Relaxed structures: HfZr2TaN4

One point defect at a time was put into HfZr2TaN4: N vacancy (next to 3 Hf and 3 Zr); Ta vacancy. The perfect cell has 32 atoms. Its lattice was held, and the atoms relaxed.

HfZr2TaN4 (P3m1), relaxed in r2SCAN:
{"group": "P3m1", "cell": {"a": 3.11, "c": 11.01}, "sites": [["Hf", "1c", "2/3", "1/3", 0.626], ["N", "1b", "1/3", "2/3", 0.2587], ["N", "1b", "1/3", "2/3", 0.4958], ["N", "1b", "1/3", "2/3", 0.7453], ["N", "1b", "1/3", "2/3", 0.9997], ["Ta", "1a", 0, 0, 0.376], ["Zr", "1a", 0, 0, 0.8741], ["Zr", "1c", "2/3", "1/3", 0.1244]]}

HfZr2TaN4 (P3m1), relaxed in PBEsol:
{"group": "P3m1", "cell": {"a": 3.093, "c": 10.919}, "sites": [["Hf", "1c", "2/3", "1/3", 0.3743], ["N", "1b", "1/3", "2/3", 0.2542], ["N", "1b", "1/3", "2/3", 0.5048], ["N", "1b", "1/3", "2/3", 0.7417], ["N", "1b", "1/3", "2/3", 0.9997], ["Ta", "1a", 0, 0, 0.6243], ["Zr", "1a", 0, 0, 0.1257], ["Zr", "1c", "2/3", "1/3", 0.8754]]}

A neutral N vacancy (next to 3 Hf and 3 Zr) in HfZr2TaN4 (P3m1), 32-atom cell, relaxed in r2SCAN:
{"group": "P3m1", "cell": {"a": 6.221, "c": 11.01}, "sites": [["Hf", "1c", "2/3", "1/3", 0.6288], ["Hf", "3d", 0.1686, 0.3372, 0.6251], ["N", "1a", 0, 0, 0.2585], ["N", "1a", 0, 0, 0.4976], ["N", "1a", 0, 0, 0.9959], ["N", "3d", 0.0002, 0.5001, 0.4959], ["N", "3d", 0.0006, 0.5003, 0.746], ["N", "3d", 0.5, 0.0001, 0], ["N", "3d", 0.5002, 0.0004, 0.2584], ["Ta", "1b", "1/3", "2/3", 0.3742], ["Ta", "3d", 0.333, 0.1665, 0.377], ["Zr", "1b", "1/3", "2/3", 0.8716], ["Zr", "1c", "2/3", "1/3", 0.1254], ["Zr", "3d", 0.1664, 0.3328, 0.1235], ["Zr", "3d", 0.3372, 0.1686, 0.8748]]}

A neutral N vacancy (next to 3 Hf and 3 Zr) in HfZr2TaN4 (P3m1), 32-atom cell, relaxed in PBEsol:
{"group": "P3m1", "cell": {"a": 6.186, "c": 10.919}, "sites": [["Hf", "1c", "2/3", "1/3", 0.6284], ["Hf", "3d", 0.1687, 0.3373, 0.6247], ["N", "1a", 0, 0, 0.2583], ["N", "1a", 0, 0, 0.4975], ["N", "1a", 0, 0, 0.996], ["N", "3d", 0.0004, 0.5002, 0.4954], ["N", "3d", 0.0006, 0.5003, 0.7463], ["N", "3d", 0.5001, 0.0003, 0.0004], ["N", "3d", 0.5002, 0.0004, 0.2581], ["Ta", "1b", "1/3", "2/3", 0.374], ["Ta", "3d", 0.3329, 0.1664, 0.3768], ["Zr", "1b", "1/3", "2/3", 0.872], ["Zr", "1c", "2/3", "1/3", 0.1256], ["Zr", "3d", 0.1664, 0.3328, 0.1236], ["Zr", "3d", 0.3373, 0.1687, 0.8754]]}

A neutral Ta vacancy in HfZr2TaN4 (P3m1), 32-atom cell, relaxed in r2SCAN:
{"group": "P3m1", "cell": {"a": 6.221, "c": 11.01}, "sites": [["Hf", "1c", "2/3", "1/3", 0.6295], ["Hf", "3d", 0.1692, 0.3383, 0.6182], ["N", "1a", 0, 0, 0.0015], ["N", "1a", 0, 0, 0.2605], ["N", "1a", 0, 0, 0.4929], ["N", "1a", 0, 0, 0.7439], ["N", "3d", 0.0028, 0.5014, 0.7458], ["N", "3d", 0.0034, 0.5017, 0.0011], ["N", "3d", 0.5094, 0.0189, 0.499], ["N", "3d", 0.5101, 0.0202, 0.2551], ["Ta", "3d", 0.3511, 0.1756, 0.375], ["Zr", "1b", "1/3", "2/3", 0.8743], ["Zr", "1c", "2/3", "1/3", 0.1204], ["Zr", "3d", 0.1688, 0.3375, 0.1324], ["Zr", "3d", 0.3315, 0.1658, 0.8738]]}

A neutral Ta vacancy in HfZr2TaN4 (P3m1), 32-atom cell, relaxed in PBEsol:
{"group": "P3m1", "cell": {"a": 6.186, "c": 10.919}, "sites": [["Hf", "1b", "1/3", "2/3", 0.6291], ["Hf", "3d", 0.3291, 0.1646, 0.6179], ["N", "1c", "2/3", "1/3", 0.002], ["N", "1c", "2/3", "1/3", 0.2602], ["N", "1c", "2/3", "1/3", 0.4926], ["N", "1c", "2/3", "1/3", 0.7443], ["N", "3d", 0.1649, 0.3297, 0.0012], ["N", "3d", 0.1651, 0.3302, 0.7462], ["N", "3d", 0.1753, 0.3505, 0.4985], ["N", "3d", 0.1759, 0.3519, 0.2548], ["Ta", "3d", 0.0149, 0.5075, 0.3751], ["Zr", "1a", 0, 0, 0.8744], ["Zr", "1b", "1/3", "2/3", 0.1208], ["Zr", "3d", 0.3298, 0.1649, 0.1324], ["Zr", "3d", 0.5008, 0.0016, 0.8741]]}
